Y2H2BrI3 (P-6m2)

This crystal was derived from Y2H2BrI3 (P3m1) by rearranging the Br and I atoms into a pattern of space group P3m1.

How was it computed?
The geometry is from HSE06+D3 (VASP, 520 eV cutoff) under symmetry constraints. Single-point runs followed with GLLB-SC (GPAW) and the hybrid CAM-B3LYP (VASP). Values from r2SCAN+D3(BJ) (VASP) follow a separate relaxation.

Computing times, on virtual CPUs of a shared Intel Xeon server
Method | k-points | One run
HSE06+D3 (VASP) | 4×4×1 | not given
r2SCAN+D3(BJ) (VASP) | 8×8×1 | not given
GLLB-SC (GPAW) | 8×8×1 | 4.3 min on 2 CPUs
CAM-B3LYP (VASP) | 4×4×1 | not given
One run is the wall time to compute the 16-atom cell from scratch, at fixed geometry with those k-points, plus any analysis of its bands, orbitals and charges, which differs between methods. Semilocal runs correct the energies, forces and stresses of HSE06+D3 (VASP) and CAM-B3LYP (VASP) for a coarse k-mesh, and a single run's time leaves them out.

The CAM-B3LYP k-mesh misses a band edge, which was reached by a step of 0.09 eV along the r2SCAN+D3(BJ) bands. Spin-orbit coupling is left out of the properties listed below, though the crystal holds I. The formation energy's elemental references include the Br2 molecule and the I2 molecule. HSE06+D3 (VASP): In tests on layered crystals, this functional mostly had a layer's own lattice within 1%, but put the layers 2 to 3% too far apart. CAM-B3LYP is a long-range-corrected hybrid that was made for molecules, and leaves out a solid's screening. CAM-B3LYP typically makes a semiconductor's gap 2.5 eV too wide. The HSE06+D3 k-mesh is coarse, which can put its gap about 0.05 eV off.

Where are the atoms?
Hexagonal, P-6m2 (No. 187), with a = 3.937 Å, c = 30.927 Å
H 1c (1/3, 2/3, 0), 1d (1/3, 2/3, 1/2), 2i (2/3, 1/3, 0.2432)
Br 2i (2/3, 1/3, 0.0602)
I 2i (2/3, 1/3, 0.4317), 2h (1/3, 2/3, 0.1749), 2h (1/3, 2/3, 0.3114)
Y 2g (0, 0, 0.2432), 1a (0, 0, 0), 1b (0, 0, 1/2)

What does the calculation predict?
Property | Method and value
Band gap (eV) | HSE06+D3 gives 3.78, r2SCAN+D3(BJ) gives 3.23, GLLB-SC gives 4.86, CAM-B3LYP gives 6.78
Formation energy (eV/atom) | r2SCAN+D3(BJ) gives −1.667
Volume per atom (Å³) | HSE06+D3 gives 25.94, r2SCAN+D3(BJ) gives 25.48
Harmonic-mean electron mass (m_e) | GLLB-SC gives 0.978
Harmonic-mean hole mass (m_e) | r2SCAN+D3(BJ) gives 1.76, GLLB-SC gives 1.29

In HSE06+D3 the conduction edge is mainly Y d.